Relaxed structures: GeC5

Biaxial strain was applied to GeC5 in the (0001) plane. Positive strain is tensile. The atoms and the rest of the lattice relaxed, so that the only stress is the imposed one.

GeC5 (P3m1), relaxed in PBEsol (VASP):
{"group": "P3m1", "cell": {"a": 2.767, "c": 6.888}, "sites": [["C", "1a", 0, 0, 0.7138], ["C", "1b", "1/3", "2/3", 0.4204], ["C", "1b", "1/3", "2/3", 0.6419], ["C", "1c", "2/3", "1/3", 0.1274], ["C", "1c", "2/3", "1/3", 0.3453], ["Ge", "1a", 0, 0, 0.0011]]}

GeC5 (P3m1), relaxed in LDA (CP2K):
{"group": "P3m1", "cell": {"a": 2.743, "c": 6.812}, "sites": [["C", "1a", 0, 0, 0.7153], ["C", "1b", "1/3", "2/3", 0.42], ["C", "1b", "1/3", "2/3", 0.6429], ["C", "1c", "2/3", "1/3", 0.125], ["C", "1c", "2/3", "1/3", 0.3446], ["Ge", "1a", 0, 0, 0.0022]]}

GeC5 (P3m1), -1.2% biaxial strain in the (0001) plane, relaxed in PBEsol (VASP):
{"group": "P3m1", "cell": {"a": 2.733, "c": 6.906}, "sites": [["C", "1a", 0, 0, 0.7133], ["C", "1b", "1/3", "2/3", 0.4204], ["C", "1b", "1/3", "2/3", 0.6418], ["C", "1c", "2/3", "1/3", 0.1287], ["C", "1c", "2/3", "1/3", 0.3457], ["Ge", "1a", 0, 0, 0.0002]]}

GeC5 (P3m1), -1.2% biaxial strain in the (0001) plane, relaxed in r2SCAN (GPAW):
{"group": "P3m1", "cell": {"a": 2.752, "c": 6.916}, "sites": [["C", "1a", 0, 0, 0.7138], ["C", "1b", "1/3", "2/3", 0.4206], ["C", "1b", "1/3", "2/3", 0.6413], ["C", "1c", "2/3", "1/3", 0.1283], ["C", "1c", "2/3", "1/3", 0.3451], ["Ge", "1a", 0, 0, 0.001]]}

GeC5 (P3m1), -1.2% biaxial strain in the (0001) plane, relaxed in LDA (CP2K):
{"group": "P3m1", "cell": {"a": 2.71, "c": 6.829}, "sites": [["C", "1a", 0, 0, 0.7148], ["C", "1b", "1/3", "2/3", 0.42], ["C", "1b", "1/3", "2/3", 0.6427], ["C", "1c", "2/3", "1/3", 0.1262], ["C", "1c", "2/3", "1/3", 0.3449], ["Ge", "1a", 0, 0, 0.0015]]}

GeC5 (P3m1), +1.2% biaxial strain in the (0001) plane, relaxed in PBEsol (VASP):
{"group": "P3m1", "cell": {"a": 2.8, "c": 6.87}, "sites": [["C", "1a", 0, 0, 0.7143], ["C", "1b", "1/3", "2/3", 0.4205], ["C", "1b", "1/3", "2/3", 0.6421], ["C", "1c", "2/3", "1/3", 0.1262], ["C", "1c", "2/3", "1/3", 0.345], ["Ge", "1a", 0, 0, 0.002]]}

GeC5 (P3m1), +1.2% biaxial strain in the (0001) plane, relaxed in r2SCAN (GPAW):
{"group": "P3m1", "cell": {"a": 2.819, "c": 6.881}, "sites": [["C", "1a", 0, 0, 0.7149], ["C", "1b", "1/3", "2/3", 0.4208], ["C", "1b", "1/3", "2/3", 0.6415], ["C", "1c", "2/3", "1/3", 0.1257], ["C", "1c", "2/3", "1/3", 0.3443], ["Ge", "1a", 0, 0, 0.0028]]}

GeC5 (P3m1), +1.2% biaxial strain in the (0001) plane, relaxed in LDA (CP2K):
{"group": "P3m1", "cell": {"a": 2.776, "c": 6.796}, "sites": [["C", "1a", 0, 0, 0.7157], ["C", "1b", "1/3", "2/3", 0.4201], ["C", "1b", "1/3", "2/3", 0.6431], ["C", "1c", "2/3", "1/3", 0.1238], ["C", "1c", "2/3", "1/3", 0.3443], ["Ge", "1a", 0, 0, 0.003]]}

GeC5 (P3m1), +2.4% biaxial strain in the (0001) plane, relaxed in PBEsol (VASP):
{"group": "P3m1", "cell": {"a": 2.833, "c": 6.853}, "sites": [["C", "1a", 0, 0, 0.7148], ["C", "1b", "1/3", "2/3", 0.4206], ["C", "1b", "1/3", "2/3", 0.6422], ["C", "1c", "2/3", "1/3", 0.125], ["C", "1c", "2/3", "1/3", 0.3446], ["Ge", "1a", 0, 0, 0.0028]]}

GeC5 (P3m1), +2.4% biaxial strain in the (0001) plane, relaxed in r2SCAN (GPAW):
{"group": "P3m1", "cell": {"a": 2.852, "c": 6.864}, "sites": [["C", "1a", 0, 0, 0.7154], ["C", "1b", "1/3", "2/3", 0.4209], ["C", "1b", "1/3", "2/3", 0.6416], ["C", "1c", "2/3", "1/3", 0.1245], ["C", "1c", "2/3", "1/3", 0.3438], ["Ge", "1a", 0, 0, 0.0037]]}

GeC5 (P3m1), +2.4% biaxial strain in the (0001) plane, relaxed in LDA (CP2K):
{"group": "P3m1", "cell": {"a": 2.809, "c": 6.781}, "sites": [["C", "1a", 0, 0, 0.7162], ["C", "1b", "1/3", "2/3", 0.4202], ["C", "1b", "1/3", "2/3", 0.6432], ["C", "1c", "2/3", "1/3", 0.1227], ["C", "1c", "2/3", "1/3", 0.344], ["Ge", "1a", 0, 0, 0.0038]]}

GeC5 (P3m1), +2.4% biaxial strain in the (0001) plane, other dimensions held, relaxed in PBEsol (VASP):
{"group": "P3m1", "cell": {"a": 2.833, "c": 6.887}, "sites": [["C", "1a", 0, 0, 0.7147], ["C", "1b", "1/3", "2/3", 0.4206], ["C", "1b", "1/3", "2/3", 0.6419], ["C", "1c", "2/3", "1/3", 0.1254], ["C", "1c", "2/3", "1/3", 0.3445], ["Ge", "1a", 0, 0, 0.0029]]}

GeC5 (P3m1), +2.4% biaxial strain in the (0001) plane, other dimensions held, relaxed in r2SCAN (GPAW):
{"group": "P3m1", "cell": {"a": 2.852, "c": 6.898}, "sites": [["C", "1a", 0, 0, 0.7153], ["C", "1b", "1/3", "2/3", 0.421], ["C", "1b", "1/3", "2/3", 0.6413], ["C", "1c", "2/3", "1/3", 0.1248], ["C", "1c", "2/3", "1/3", 0.3437], ["Ge", "1a", 0, 0, 0.0038]]}

GeC5 (P3m1), +2.4% biaxial strain in the (0001) plane, other dimensions held, relaxed in LDA (CP2K):
{"group": "P3m1", "cell": {"a": 2.809, "c": 6.812}, "sites": [["C", "1a", 0, 0, 0.7161], ["C", "1b", "1/3", "2/3", 0.4202], ["C", "1b", "1/3", "2/3", 0.6429], ["C", "1c", "2/3", "1/3", 0.123], ["C", "1c", "2/3", "1/3", 0.3439], ["Ge", "1a", 0, 0, 0.0039]]}
